Relaxed structures: Nb2WMoSe8

Biaxial strain was applied to Nb2WMoSe8 in the (010) plane. Positive strain is tensile. Indices refer to the conventional cell of the ordered crystal (Pmm2). The atoms and the rest of the lattice relaxed, so that the only stress is the imposed one.

Nb2WMoSe8 (Pmm2), -1% biaxial strain in the (010) plane, relaxed in r2SCAN+D3(BJ) (VASP):
{"group": "Pmm2", "cell": {"a": 3.344, "b": 12.906, "c": 5.794}, "sites": [["Mo", "1b", 0, 0.5, 0.3412], ["Nb", "1c", 0.5, 0, 0.1779], ["Nb", "1d", 0.5, 0.5, 0.826], ["Se", "2g", 0, 0.1332, 0.3361], ["Se", "2g", 0, 0.3681, 0.6641], ["Se", "2h", 0.5, 0.1263, 0.8298], ["Se", "2h", 0.5, 0.3731, 0.1705], ["W", "1a", 0, 0, 0.6541]]}

Nb2WMoSe8 (Pmm2), -1% biaxial strain in the (010) plane, relaxed in rev-vdW-DF2 (VASP):
{"group": "Pmm2", "cell": {"a": 3.34, "b": 12.914, "c": 5.792}, "sites": [["Mo", "1b", 0, 0.5, 0.3381], ["Nb", "1c", 0.5, 0, 0.1763], ["Nb", "1d", 0.5, 0.5, 0.8287], ["Se", "2g", 0, 0.1344, 0.3361], ["Se", "2g", 0, 0.3671, 0.6636], ["Se", "2h", 0.5, 0.1283, 0.8301], ["Se", "2h", 0.5, 0.3709, 0.1705], ["W", "1a", 0, 0, 0.6562]]}

Nb2WMoSe8 (Pmm2), -0.5% biaxial strain in the (010) plane, relaxed in r2SCAN+D3(BJ) (VASP):
{"group": "Pmm2", "cell": {"a": 3.36, "b": 12.887, "c": 5.824}, "sites": [["Mo", "1b", 0, 0.5, 0.3409], ["Nb", "1c", 0.5, 0, 0.1778], ["Nb", "1d", 0.5, 0.5, 0.8262], ["Se", "2g", 0, 0.1329, 0.3361], ["Se", "2g", 0, 0.3685, 0.6641], ["Se", "2h", 0.5, 0.1261, 0.8296], ["Se", "2h", 0.5, 0.3733, 0.1707], ["W", "1a", 0, 0, 0.6541]]}

Nb2WMoSe8 (Pmm2), -0.5% biaxial strain in the (010) plane, relaxed in rev-vdW-DF2 (VASP):
{"group": "Pmm2", "cell": {"a": 3.357, "b": 12.883, "c": 5.821}, "sites": [["Mo", "1b", 0, 0.5, 0.3389], ["Nb", "1c", 0.5, 0, 0.176], ["Nb", "1d", 0.5, 0.5, 0.8286], ["Se", "2g", 0, 0.1343, 0.3359], ["Se", "2g", 0, 0.3672, 0.6639], ["Se", "2h", 0.5, 0.1282, 0.8297], ["Se", "2h", 0.5, 0.3712, 0.1709], ["W", "1a", 0, 0, 0.6558]]}

Nb2WMoSe8 (Pmm2), +0.5% biaxial strain in the (010) plane, relaxed in r2SCAN+D3(BJ) (VASP):
{"group": "Pmm2", "cell": {"a": 3.394, "b": 12.848, "c": 5.882}, "sites": [["Mo", "1b", 0, 0.5, 0.3394], ["Nb", "1c", 0.5, 0, 0.1779], ["Nb", "1d", 0.5, 0.5, 0.8266], ["Se", "2g", 0, 0.1322, 0.3368], ["Se", "2g", 0, 0.3694, 0.6634], ["Se", "2h", 0.5, 0.1257, 0.8297], ["Se", "2h", 0.5, 0.3737, 0.1706], ["W", "1a", 0, 0, 0.6551]]}

Nb2WMoSe8 (Pmm2), +0.5% biaxial strain in the (010) plane, relaxed in rev-vdW-DF2 (VASP):
{"group": "Pmm2", "cell": {"a": 3.391, "b": 12.828, "c": 5.88}, "sites": [["Mo", "1b", 0, 0.5, 0.3381], ["Nb", "1c", 0.5, 0, 0.1762], ["Nb", "1d", 0.5, 0.5, 0.8287], ["Se", "2g", 0, 0.1338, 0.3363], ["Se", "2g", 0, 0.3678, 0.6635], ["Se", "2h", 0.5, 0.1279, 0.8296], ["Se", "2h", 0.5, 0.3715, 0.1709], ["W", "1a", 0, 0, 0.6563]]}

Nb2WMoSe8 (Pmm2), +1% biaxial strain in the (010) plane, relaxed in r2SCAN+D3(BJ) (VASP):
{"group": "Pmm2", "cell": {"a": 3.411, "b": 12.827, "c": 5.911}, "sites": [["Mo", "1b", 0, 0.5, 0.3386], ["Nb", "1c", 0.5, 0, 0.1777], ["Nb", "1d", 0.5, 0.5, 0.8269], ["Se", "2g", 0, 0.1317, 0.3371], ["Se", "2g", 0, 0.3698, 0.6631], ["Se", "2h", 0.5, 0.1256, 0.8296], ["Se", "2h", 0.5, 0.3738, 0.1706], ["W", "1a", 0, 0, 0.6558]]}

Nb2WMoSe8 (Pmm2), +1% biaxial strain in the (010) plane, relaxed in rev-vdW-DF2 (VASP):
{"group": "Pmm2", "cell": {"a": 3.408, "b": 12.79, "c": 5.909}, "sites": [["Mo", "1b", 0, 0.5, 0.3378], ["Nb", "1c", 0.5, 0, 0.1758], ["Nb", "1d", 0.5, 0.5, 0.829], ["Se", "2g", 0, 0.1336, 0.3365], ["Se", "2g", 0, 0.368, 0.6634], ["Se", "2h", 0.5, 0.1279, 0.8294], ["Se", "2h", 0.5, 0.3716, 0.171], ["W", "1a", 0, 0, 0.6568]]}

Nb2WMoSe8 (Pmm2), +1% biaxial strain in the (010) plane, other dimensions held, relaxed in r2SCAN+D3(BJ) (VASP):
{"group": "Pmm2", "cell": {"a": 3.411, "b": 12.873, "c": 5.911}, "sites": [["Mo", "1b", 0, 0.5, 0.3394], ["Nb", "1c", 0.5, 0, 0.177], ["Nb", "1d", 0.5, 0.5, 0.8276], ["Se", "2g", 0, 0.1313, 0.3364], ["Se", "2g", 0, 0.3702, 0.6638], ["Se", "2h", 0.5, 0.1252, 0.8289], ["Se", "2h", 0.5, 0.3742, 0.1714], ["W", "1a", 0, 0, 0.6551]]}

Nb2WMoSe8 (Pmm2), +1% biaxial strain in the (010) plane, other dimensions held, relaxed in rev-vdW-DF2 (VASP):
{"group": "Pmm2", "cell": {"a": 3.408, "b": 12.856, "c": 5.909}, "sites": [["Mo", "1b", 0, 0.5, 0.338], ["Nb", "1c", 0.5, 0, 0.176], ["Nb", "1d", 0.5, 0.5, 0.8288], ["Se", "2g", 0, 0.133, 0.3365], ["Se", "2g", 0, 0.3686, 0.6634], ["Se", "2h", 0.5, 0.1272, 0.8294], ["Se", "2h", 0.5, 0.3722, 0.171], ["W", "1a", 0, 0, 0.6566]]}
